Relaxed structures: Zn2SSe

Films of Zn2SSe with (10-10) faces were cut to different thicknesses. Each has the bulk's composition, and bare surfaces. Indices refer to the conventional cell of the ordered crystal (P63mc). The in-plane lattice was held at the bulk's, and all atoms relaxed.

Zn2SSe (P63mc), relaxed in PBE (GPAW):
{"group": "P6_3mc", "cell": {"a": 3.944, "c": 12.928}, "sites": [["S", "2a", 0, 0, 0.1878], ["Se", "2b", "1/3", "2/3", 0.4367], ["Zn", "2a", 0, 0, 0.0059], ["Zn", "2b", "1/3", "2/3", 0.2446]]}

The (10-10) surface of Zn2SSe (P63mc), 6.8 Å film, relaxed in PBE (GPAW):
16
Lattice="3.9444 0 0 0 12.9282 0 0 0 18.7008" pbc="T T F"
Se 0 0.841 6.158
Zn 0 2.968 7.114
Zn 1.972 12.872 7.314
S 1.972 10.566 7.527
S 1.972 4.064 7.704
Zn 1.972 6.276 8.215
Zn 0 9.948 8.52
Se 0 7.41 8.881
Se 1.972 0.946 9.82
Zn 1.972 3.484 10.18
Zn 0 12.74 10.486
S 0 10.528 10.997
S 0 4.102 11.174
Zn 0 6.408 11.387
Zn 1.972 9.432 11.586
Se 1.972 7.305 12.543

The (10-10) surface of Zn2SSe (P63mc), 10.3 Å film, relaxed in PBE (GPAW):
24
Lattice="3.9444 0 0 0 12.9282 0 0 0 22.1214" pbc="T T F"
Se 0 0.777 6.148
Zn 0 2.885 7.112
Zn 1.972 12.826 7.344
S 1.972 10.528 7.577
S 1.972 4.003 7.726
Zn 1.972 6.233 8.17
Se 0 7.42 8.747
Zn 0 10.121 8.68
Se 1.972 0.83 9.815
Zn 1.972 3.261 10.106
Zn 0 0.024 11.022
S 0 10.58 11.045
S 0 4.116 11.077
Zn 0 6.488 11.099
Zn 1.972 9.725 12.015
Se 1.972 7.294 12.306
Se 0 0.956 13.374
Zn 0 3.657 13.442
Zn 1.972 12.698 13.951
S 1.972 10.468 14.395
S 1.972 4.064 14.544
Zn 1.972 6.362 14.778
Zn 0 9.349 15.009
Se 0 7.241 15.973
